Relaxed structures from a DFT study of GaAs (F-43m) with Si on 3.12% of the As sites (6.9×10²⁰ cm⁻³); periodic array of neutral dopants, at the undoped r2SCAN lattice

They can include metastable forms, forms that only their symmetry keeps from distorting, and reference structures, such as a clean host or a free molecule. Many lattices were held, and may come from another functional.

A doped cell (31 As, 32 Ga and 1 Si atoms), relaxed in r2SCAN on the undoped crystal's lattice:
64
Lattice="11.336 0 0 0 11.336 0 0 0 11.336" pbc="T T T"
Ga 5.669 0.003 0.001
Ga 11.335 0.001 0.011
Ga 2.836 2.829 0.001
Ga 8.501 2.834 0.009
Ga 5.67 5.666 0.004
Ga 11.333 5.667 0.001
Ga 2.831 8.505 0.003
Ga 8.507 8.501 0.001
As 1.414 1.429 1.42
As 7.088 1.405 1.419
As 4.252 4.248 1.42
As 9.93 4.248 1.419
As 1.416 7.085 1.419
As 7.087 7.085 1.419
As 4.251 9.92 1.419
As 9.908 9.921 1.42
Ga 2.823 0.001 2.835
Ga 5.679 2.831 2.836
Ga 2.833 5.667 2.838
Ga 8.504 5.657 2.836
Ga 0 8.513 2.836
Ga 5.668 8.503 2.838
Ga 8.544 0.041 2.874
Ga 11.293 2.792 2.874
Si 9.917 1.418 4.248
As 1.413 4.248 4.238
As 7.087 9.922 4.238
As 4.25 1.417 4.252
As 7.089 4.248 4.264
As 4.25 7.085 4.251
As 9.919 7.086 4.252
As 1.413 9.923 4.264
Ga 11.291 0.045 5.623
Ga 8.545 2.791 5.625
Ga 5.678 0 5.668
Ga 2.823 2.835 5.667
Ga 0 5.658 5.668
Ga 5.669 5.668 5.664
Ga 2.833 8.503 5.665
Ga 8.501 8.514 5.666
As 1.413 1.405 7.081
As 7.088 1.429 7.082
As 9.908 4.247 7.082
As 4.251 4.25 7.084
As 1.417 7.085 7.085
As 7.087 7.085 7.084
As 4.251 9.92 7.085
As 9.931 9.923 7.08
Ga 2.831 0.004 8.501
Ga 8.504 0.001 8.492
Ga 0 2.833 8.492
Ga 5.668 2.829 8.5
Ga 2.833 5.667 8.502
Ga 8.507 5.667 8.5
Ga 5.67 8.503 8.502
Ga 11.332 8.504 8.5
As 4.251 1.416 9.918
As 9.919 1.418 9.919
As 1.417 4.249 9.92
As 7.086 4.25 9.918
As 4.251 7.086 9.921
As 9.92 7.085 9.918
As 1.415 9.92 9.919
As 7.087 9.919 9.919
